Relaxed structures: SiGe3

Biaxial strain was applied to SiGe3 in the (0001) plane. Positive strain is tensile. The atoms and the rest of the lattice relaxed, so that the only stress is the imposed one.

SiGe3 (P3m1), relaxed in SCAN (VASP):
{"group": "P3m1", "cell": {"a": 3.96, "c": 13.011}, "sites": [["Ge", "1a", 0, 0, 0.0925], ["Ge", "1a", 0, 0, 0.4117], ["Ge", "1a", 0, 0, 0.9044], ["Ge", "1b", "1/3", "2/3", 0.839], ["Ge", "1c", "2/3", "1/3", 0.1571], ["Ge", "1c", "2/3", "1/3", 0.3468], ["Si", "1a", 0, 0, 0.5961], ["Si", "1b", "1/3", "2/3", 0.6524]]}

SiGe3 (P3m1), relaxed in LDA (CP2K):
{"group": "P3m1", "cell": {"a": 3.905, "c": 12.827}, "sites": [["Ge", "1a", 0, 0, 0.0925], ["Ge", "1a", 0, 0, 0.4109], ["Ge", "1a", 0, 0, 0.9047], ["Ge", "1b", "1/3", "2/3", 0.84], ["Ge", "1c", "2/3", "1/3", 0.1567], ["Ge", "1c", "2/3", "1/3", 0.3464], ["Si", "1a", 0, 0, 0.5957], ["Si", "1b", "1/3", "2/3", 0.6531]]}

SiGe3 (P3m1), -1.5% biaxial strain in the (0001) plane, relaxed in r2SCAN (VASP):
{"group": "P3m1", "cell": {"a": 3.898, "c": 13.06}, "sites": [["Ge", "1a", 0, 0, 0.0919], ["Ge", "1a", 0, 0, 0.4121], ["Ge", "1a", 0, 0, 0.9051], ["Ge", "1b", "1/3", "2/3", 0.8385], ["Ge", "1c", "2/3", "1/3", 0.1577], ["Ge", "1c", "2/3", "1/3", 0.3459], ["Si", "1a", 0, 0, 0.5955], ["Si", "1b", "1/3", "2/3", 0.6534]]}

SiGe3 (P3m1), -1.5% biaxial strain in the (0001) plane, relaxed in SCAN (VASP):
{"group": "P3m1", "cell": {"a": 3.901, "c": 13.075}, "sites": [["Ge", "1a", 0, 0, 0.0918], ["Ge", "1a", 0, 0, 0.4124], ["Ge", "1a", 0, 0, 0.905], ["Ge", "1b", "1/3", "2/3", 0.8383], ["Ge", "1c", "2/3", "1/3", 0.1578], ["Ge", "1c", "2/3", "1/3", 0.346], ["Si", "1a", 0, 0, 0.5957], ["Si", "1b", "1/3", "2/3", 0.653]]}

SiGe3 (P3m1), -1.5% biaxial strain in the (0001) plane, relaxed in LDA (CP2K):
{"group": "P3m1", "cell": {"a": 3.847, "c": 12.89}, "sites": [["Ge", "1a", 0, 0, 0.0919], ["Ge", "1a", 0, 0, 0.4114], ["Ge", "1a", 0, 0, 0.9053], ["Ge", "1b", "1/3", "2/3", 0.8393], ["Ge", "1c", "2/3", "1/3", 0.1574], ["Ge", "1c", "2/3", "1/3", 0.3456], ["Si", "1a", 0, 0, 0.5952], ["Si", "1b", "1/3", "2/3", 0.6538]]}

SiGe3 (P3m1), +1.5% biaxial strain in the (0001) plane, relaxed in r2SCAN (VASP):
{"group": "P3m1", "cell": {"a": 4.016, "c": 12.95}, "sites": [["Ge", "1a", 0, 0, 0.093], ["Ge", "1a", 0, 0, 0.4109], ["Ge", "1a", 0, 0, 0.9039], ["Ge", "1b", "1/3", "2/3", 0.84], ["Ge", "1c", "2/3", "1/3", 0.1562], ["Ge", "1c", "2/3", "1/3", 0.3471], ["Si", "1a", 0, 0, 0.5965], ["Si", "1b", "1/3", "2/3", 0.6524]]}

SiGe3 (P3m1), +1.5% biaxial strain in the (0001) plane, relaxed in PBEsol (VASP):
{"group": "P3m1", "cell": {"a": 4.014, "c": 12.919}, "sites": [["Ge", "1a", 0, 0, 0.0929], ["Ge", "1a", 0, 0, 0.4111], ["Ge", "1a", 0, 0, 0.9036], ["Ge", "1b", "1/3", "2/3", 0.8398], ["Ge", "1c", "2/3", "1/3", 0.1563], ["Ge", "1c", "2/3", "1/3", 0.3475], ["Si", "1a", 0, 0, 0.5968], ["Si", "1b", "1/3", "2/3", 0.652]]}

SiGe3 (P3m1), +1.5% biaxial strain in the (0001) plane, relaxed in SCAN (VASP):
{"group": "P3m1", "cell": {"a": 4.019, "c": 12.953}, "sites": [["Ge", "1a", 0, 0, 0.0931], ["Ge", "1a", 0, 0, 0.4111], ["Ge", "1a", 0, 0, 0.9038], ["Ge", "1b", "1/3", "2/3", 0.8397], ["Ge", "1c", "2/3", "1/3", 0.1565], ["Ge", "1c", "2/3", "1/3", 0.3475], ["Si", "1a", 0, 0, 0.5965], ["Si", "1b", "1/3", "2/3", 0.6518]]}

SiGe3 (P3m1), +1.5% biaxial strain in the (0001) plane, relaxed in LDA (CP2K):
{"group": "P3m1", "cell": {"a": 3.964, "c": 12.769}, "sites": [["Ge", "1a", 0, 0, 0.0931], ["Ge", "1a", 0, 0, 0.4103], ["Ge", "1a", 0, 0, 0.9041], ["Ge", "1b", "1/3", "2/3", 0.8406], ["Ge", "1c", "2/3", "1/3", 0.1561], ["Ge", "1c", "2/3", "1/3", 0.347], ["Si", "1a", 0, 0, 0.5963], ["Si", "1b", "1/3", "2/3", 0.6525]]}

SiGe3 (P3m1), +3% biaxial strain in the (0001) plane, relaxed in r2SCAN (VASP):
{"group": "P3m1", "cell": {"a": 4.076, "c": 12.891}, "sites": [["Ge", "1a", 0, 0, 0.0936], ["Ge", "1a", 0, 0, 0.4103], ["Ge", "1a", 0, 0, 0.9033], ["Ge", "1b", "1/3", "2/3", 0.8406], ["Ge", "1c", "2/3", "1/3", 0.1555], ["Ge", "1c", "2/3", "1/3", 0.3479], ["Si", "1a", 0, 0, 0.597], ["Si", "1b", "1/3", "2/3", 0.6518]]}

SiGe3 (P3m1), +3% biaxial strain in the (0001) plane, relaxed in PBEsol (VASP):
{"group": "P3m1", "cell": {"a": 4.073, "c": 12.843}, "sites": [["Ge", "1a", 0, 0, 0.0937], ["Ge", "1a", 0, 0, 0.4104], ["Ge", "1a", 0, 0, 0.9029], ["Ge", "1b", "1/3", "2/3", 0.8406], ["Ge", "1c", "2/3", "1/3", 0.1555], ["Ge", "1c", "2/3", "1/3", 0.3483], ["Si", "1a", 0, 0, 0.5974], ["Si", "1b", "1/3", "2/3", 0.6513]]}

SiGe3 (P3m1), +3% biaxial strain in the (0001) plane, relaxed in SCAN (VASP):
{"group": "P3m1", "cell": {"a": 4.079, "c": 12.896}, "sites": [["Ge", "1a", 0, 0, 0.0937], ["Ge", "1a", 0, 0, 0.4104], ["Ge", "1a", 0, 0, 0.9032], ["Ge", "1b", "1/3", "2/3", 0.8404], ["Ge", "1c", "2/3", "1/3", 0.1558], ["Ge", "1c", "2/3", "1/3", 0.3482], ["Si", "1a", 0, 0, 0.597], ["Si", "1b", "1/3", "2/3", 0.6513]]}

SiGe3 (P3m1), +3% biaxial strain in the (0001) plane, relaxed in LDA (CP2K):
{"group": "P3m1", "cell": {"a": 4.023, "c": 12.706}, "sites": [["Ge", "1a", 0, 0, 0.0936], ["Ge", "1a", 0, 0, 0.4098], ["Ge", "1a", 0, 0, 0.9034], ["Ge", "1b", "1/3", "2/3", 0.8413], ["Ge", "1c", "2/3", "1/3", 0.1554], ["Ge", "1c", "2/3", "1/3", 0.3478], ["Si", "1a", 0, 0, 0.5969], ["Si", "1b", "1/3", "2/3", 0.6519]]}

SiGe3 (P3m1), +3% biaxial strain in the (0001) plane, other dimensions held, relaxed in r2SCAN (VASP):
{"group": "P3m1", "cell": {"a": 4.076, "c": 13.003}, "sites": [["Ge", "1a", 0, 0, 0.0932], ["Ge", "1a", 0, 0, 0.4107], ["Ge", "1a", 0, 0, 0.9034], ["Ge", "1b", "1/3", "2/3", 0.8403], ["Ge", "1c", "2/3", "1/3", 0.1559], ["Ge", "1c", "2/3", "1/3", 0.3476], ["Si", "1a", 0, 0, 0.5967], ["Si", "1b", "1/3", "2/3", 0.6521]]}

SiGe3 (P3m1), +3% biaxial strain in the (0001) plane, other dimensions held, relaxed in PBEsol (VASP):
{"group": "P3m1", "cell": {"a": 4.073, "c": 12.984}, "sites": [["Ge", "1a", 0, 0, 0.0931], ["Ge", "1a", 0, 0, 0.4109], ["Ge", "1a", 0, 0, 0.903], ["Ge", "1b", "1/3", "2/3", 0.8402], ["Ge", "1c", "2/3", "1/3", 0.1559], ["Ge", "1c", "2/3", "1/3", 0.348], ["Si", "1a", 0, 0, 0.5971], ["Si", "1b", "1/3", "2/3", 0.6517]]}

SiGe3 (P3m1), +3% biaxial strain in the (0001) plane, other dimensions held, relaxed in SCAN (VASP):
{"group": "P3m1", "cell": {"a": 4.079, "c": 13.013}, "sites": [["Ge", "1a", 0, 0, 0.0933], ["Ge", "1a", 0, 0, 0.4109], ["Ge", "1a", 0, 0, 0.9035], ["Ge", "1b", "1/3", "2/3", 0.84], ["Ge", "1c", "2/3", "1/3", 0.1562], ["Ge", "1c", "2/3", "1/3", 0.3479], ["Si", "1a", 0, 0, 0.5967], ["Si", "1b", "1/3", "2/3", 0.6516]]}

SiGe3 (P3m1), +3% biaxial strain in the (0001) plane, other dimensions held, relaxed in LDA (CP2K):
{"group": "P3m1", "cell": {"a": 4.023, "c": 12.828}, "sites": [["Ge", "1a", 0, 0, 0.0933], ["Ge", "1a", 0, 0, 0.4101], ["Ge", "1a", 0, 0, 0.9037], ["Ge", "1b", "1/3", "2/3", 0.8409], ["Ge", "1c", "2/3", "1/3", 0.1558], ["Ge", "1c", "2/3", "1/3", 0.3475], ["Si", "1a", 0, 0, 0.5965], ["Si", "1b", "1/3", "2/3", 0.6522]]}
